Relaxed structures: TaSnS3Se

In TaSnS3Se, one Sn atom in 4 was replaced by Ga or Sb. All runs used one cell of 24 atoms, in which the atoms and the lattice relaxed.

TaSnS3Se (Pm), relaxed in r2SCAN+D3(BJ) (VASP):
{"group": "Pm", "cell": {"a": 5.893, "b": 3.595, "c": 6.523, "beta": 90.31}, "sites": [["S", "1a", 0.7554, 0, 0.6624], ["S", "1b", 0.2367, 0.5, 0.801], ["S", "1b", 0.7615, 0.5, 0.1863], ["Se", "1a", 0.2569, 0, 0.3519], ["Sn", "1a", 0.0191, 0, 0], ["Ta", "1b", 0.9705, 0.5, 0.4984]]}

TaSnS3Se (Pm), relaxed in rev-vdW-DF2 (VASP):
{"group": "Pm", "cell": {"a": 5.85, "b": 3.602, "c": 6.581, "beta": 90.35}, "sites": [["S", "1a", 0.7501, 0, 0.6612], ["S", "1b", 0.2426, 0.5, 0.7946], ["S", "1b", 0.7556, 0.5, 0.1892], ["Se", "1a", 0.2609, 0, 0.3562], ["Sn", "1a", 0.0251, 0, 0.0006], ["Ta", "1b", 0.9657, 0.5, 0.4983]]}

Ga substituting for Sn in TaSnS3Se (Pm), 1 in 4, relaxed in r2SCAN+D3(BJ) (VASP):
24
Lattice="-5.9804 0 -6.5115 5.8764 0 -6.4287 5.9284 -7.0777 0.0414" pbc="T T T"
S 4.513 -5.424 -11.765
Se 1.442 -3.578 -10.673
Se 1.514 0 -10.683
Ta 5.718 -5.297 -9.707
Ta -0.21 -1.781 -9.748
S -1.497 0 -8.655
S 4.381 -3.561 -8.604
S 1.35 -1.794 -7.772
S 1.248 -5.422 -7.694
S 7.278 -5.284 -7.731
Sn 0.047 -3.565 -6.462
Sn 0.052 0 -6.489
Sn 5.975 -3.513 -6.42
Ga -5.674 0 -6.328
S -1.464 -1.787 -5.285
S 4.565 -1.653 -5.295
S 4.465 -5.291 -5.244
Se 1.494 -3.5 -4.203
Se 1.457 0 -4.198
Ta 5.662 -5.352 -3.166
Ta -0.266 -1.726 -3.208
S -1.603 0 -2.264
S 4.433 -3.517 -2.134
S 1.3 -1.656 -1.224

Ga substituting for Sn in TaSnS3Se (Pm), 1 in 4, relaxed in rev-vdW-DF2 (VASP):
24
Lattice="-5.9338 0 -6.5586 5.8326 0 -6.477 5.8832 -7.0999 0.0408" pbc="T T T"
S 4.457 -5.45 -11.845
Se 1.456 -3.591 -10.719
Se 1.52 0 -10.748
Ta 5.639 -5.311 -9.78
Ta -0.244 -1.789 -9.821
S 4.315 -3.573 -8.676
S -1.519 0 -8.724
S 1.37 -1.792 -7.874
S 1.275 -5.439 -7.786
S 7.253 -5.308 -7.833
Sn 0.081 -3.572 -6.501
Sn 5.964 -3.527 -6.46
Sn 0.085 0 -6.53
Ga -5.585 0 -6.39
S 4.396 -5.314 -5.263
S -1.487 -1.786 -5.304
S 4.507 -1.65 -5.327
Se 1.506 -3.508 -4.202
Se 1.471 0 -4.203
Ta 5.593 -5.362 -3.195
Ta -0.29 -1.738 -3.235
S -1.603 0 -2.257
S 4.365 -3.527 -2.159
S 1.325 -1.661 -1.269

Sb substituting for Sn in TaSnS3Se (Pm), 1 in 4, relaxed in r2SCAN+D3(BJ) (VASP):
24
Lattice="-5.8513 0 -6.5165 5.9123 0 -6.578 5.8818 -7.212 -0.0307" pbc="T T T"
S 4.495 -5.362 -11.854
Se 1.566 -3.594 -10.796
Se 1.539 0 -10.801
Ta 5.747 -5.406 -9.868
Ta -0.135 -1.807 -9.837
S 4.495 -3.592 -8.79
S -1.38 0 -8.756
S 7.327 -5.4 -7.883
S 1.445 -1.812 -7.852
S 1.426 -5.419 -7.847
Sn 6.021 -3.624 -6.576
Sn 0.182 0 -6.553
Sn 0.139 -3.588 -6.545
Sb -5.778 0 -6.537
S 4.514 -5.423 -5.351
S -1.368 -1.789 -5.32
S 4.465 -1.85 -5.307
Se 1.535 -3.618 -4.249
Se 1.545 0 -4.234
Ta 5.736 -5.407 -3.319
Ta -0.146 -1.806 -3.288
S -1.445 0 -2.277
S 4.464 -3.62 -2.242
S 1.396 -1.793 -1.299

Sb substituting for Sn in TaSnS3Se (Pm), 1 in 4, relaxed in rev-vdW-DF2 (VASP):
24
Lattice="-5.8008 0 -6.5664 5.8727 0 -6.6386 5.8368 -7.2148 -0.0361" pbc="T T T"
S 4.434 -5.369 -11.943
Se 1.589 -3.598 -10.86
Se 1.567 0 -10.88
Ta 5.695 -5.408 -9.957
Ta -0.142 -1.807 -9.921
S 4.436 -3.597 -8.878
S -1.389 0 -8.838
S 7.315 -5.404 -7.993
S 1.478 -1.811 -7.957
S 1.456 -5.429 -7.946
Sn 0.176 -3.593 -6.598
Sn 6.013 -3.622 -6.634
Sb -5.712 0 -6.583
Sn 0.219 0 -6.604
S 4.446 -5.426 -5.382
S -1.39 -1.788 -5.346
S 4.398 -1.846 -5.341
Se 1.553 -3.616 -4.258
Se 1.561 0 -4.242
Ta 5.668 -5.408 -3.354
Ta -0.169 -1.807 -3.318
S 4.4 -3.618 -2.276
S -1.468 0 -2.298
S 1.42 -1.785 -1.343
